Relaxed structures: BaPd2Al

In BaPd2Al, every Ba atom was replaced by Sr or La. Each began in the structure of BaPd2Al, and the atoms and the lattice relaxed within its symmetry.

BaPd2Al (P63/mmc), relaxed in PBEsol (our DFT code):
{"group": "P6_3/mmc", "cell": {"a": 4.366, "c": 11.17}, "sites": [["Al", "2a", 0, 0, 0], ["Ba", "2c", "1/3", "2/3", 0.25], ["Pd", "4f", "1/3", "2/3", 0.5469]]}

BaPd2Al (P63/mmc), relaxed in AM05 (VASP):
{"group": "P6_3/mmc", "cell": {"a": 4.373, "c": 11.193}, "sites": [["Al", "2a", 0, 0, 0], ["Ba", "2c", "1/3", "2/3", 0.25], ["Pd", "4f", "1/3", "2/3", 0.5459]]}

BaPd2Al (P63/mmc), relaxed in mBEEF (VASP):
{"group": "P6_3/mmc", "cell": {"a": 4.377, "c": 11.508}, "sites": [["Al", "2a", 0, 0, 0], ["Ba", "2c", "1/3", "2/3", 0.25], ["Pd", "4f", "1/3", "2/3", 0.5438]]}

BaPd2Al (P63/mmc), relaxed in SCAN (VASP):
{"group": "P6_3/mmc", "cell": {"a": 4.353, "c": 11.451}, "sites": [["Al", "2a", 0, 0, 0], ["Ba", "2c", "1/3", "2/3", 0.25], ["Pd", "4f", "1/3", "2/3", 0.5459]]}

SrPd2Al (P63/mmc), relaxed in AM05 (VASP):
{"group": "P6_3/mmc", "cell": {"a": 4.326, "c": 10.619}, "sites": [["Al", "2a", 0, 0, 0], ["Pd", "4f", "1/3", "2/3", 0.5526], ["Sr", "2c", "1/3", "2/3", 0.25]]}

SrPd2Al (P63/mmc), relaxed in SCAN (VASP):
{"group": "P6_3/mmc", "cell": {"a": 4.299, "c": 10.853}, "sites": [["Al", "2a", 0, 0, 0], ["Pd", "4f", "1/3", "2/3", 0.5519], ["Sr", "2c", "1/3", "2/3", 0.25]]}

LaPd2Al (P63/mmc), relaxed in PBEsol (our DFT code):
{"group": "P6_3/mmc", "cell": {"a": 4.383, "c": 9.679}, "sites": [["Al", "2a", 0, 0, 0], ["La", "2c", "1/3", "2/3", 0.25], ["Pd", "4f", "1/3", "2/3", 0.5664]]}

LaPd2Al (P63/mmc), relaxed in AM05 (VASP):
{"group": "P6_3/mmc", "cell": {"a": 4.386, "c": 9.663}, "sites": [["Al", "2a", 0, 0, 0], ["La", "2c", "1/3", "2/3", 0.25], ["Pd", "4f", "1/3", "2/3", 0.566]]}

LaPd2Al (P63/mmc), relaxed in mBEEF (VASP):
{"group": "P6_3/mmc", "cell": {"a": 4.37, "c": 9.95}, "sites": [["Al", "2a", 0, 0, 0], ["La", "2c", "1/3", "2/3", 0.25], ["Pd", "4f", "1/3", "2/3", 0.5625]]}

LaPd2Al (P63/mmc), relaxed in SCAN (VASP):
{"group": "P6_3/mmc", "cell": {"a": 4.362, "c": 9.973}, "sites": [["Al", "2a", 0, 0, 0], ["La", "2c", "1/3", "2/3", 0.25], ["Pd", "4f", "1/3", "2/3", 0.5625]]}
